Trigonal ZnHgSeTe from first principles

This crystal was built from CdHgSeTe (P3m1; itself made from CdSe by substitution) by replacing Cd by Zn.

VASP relaxed the cell in PBE, with PBE PAW potentials (Zn, Se, Te, Hg), a 450 eV cutoff, Gaussian smearing of 0.02 eV. That geometry also served for the hybrid HSE06 (our DFT code). A copy was also relaxed with the machine-learned potential PET-OMat-S and r2SCAN (our DFT code).

Computing times, on virtual CPUs of a shared Intel Xeon (Granite Rapids) server
Method | k-points | One run
PBE (VASP) | 7×7×4 | not given
r2SCAN (our DFT code) | 7×7×4 | 22 s on 1 CPU
HSE06 (our DFT code) | 4×4×2 | 1.7 min on 1 CPU
PET-OMat-S | n/a | under 1 s on 1 CPU
One run is the wall time to compute the 4-atom cell from scratch, at fixed geometry with those k-points, plus any analysis of its bands, orbitals and charges, which differs between methods.

Spin-orbit coupling is left out of the properties listed below, though the crystal holds Hg and Te.

Property | PBE | HSE06 | PET-OMat-S | r2SCAN
Band gap (eV) | 0.00 | 0.18 | n/a | 0.00
Formation energy (eV/atom) | −0.314 | n/a | −0.322 | n/a
Volume per atom (Å³) | 30.06 | n/a | 30.14 | 28.91
Bulk modulus (GPa) | 41 | n/a | 41 | 47
Highest TO phonon at Γ (cm⁻¹) | 164 | n/a | 162 | 174

It has no band gap in PBE. The force field Stillinger-Weber disagrees on the highest TO phonon at Γ, giving 306 cm⁻¹.

At 0 K, PBE finds no imaginary vibration at the zone centre.

The crystal is trigonal (P3m1). Its primitive cell in POSCAR format:
ZnHgSeTe
1.0
4.3671 0 0
-2.1835 3.782 0
0 0 7.2809
Se Zn Te Hg
1 1 1 1
Direct
0 0 0.8913
0.6667 0.3333 0.9849
0.6667 0.3333 0.3527
0 0 0.5229

Zn has 3 Se at 2.61 and 1 Te at 2.68 Å; Hg has 1 Se at 2.68 and 3 Te at 2.81 Å.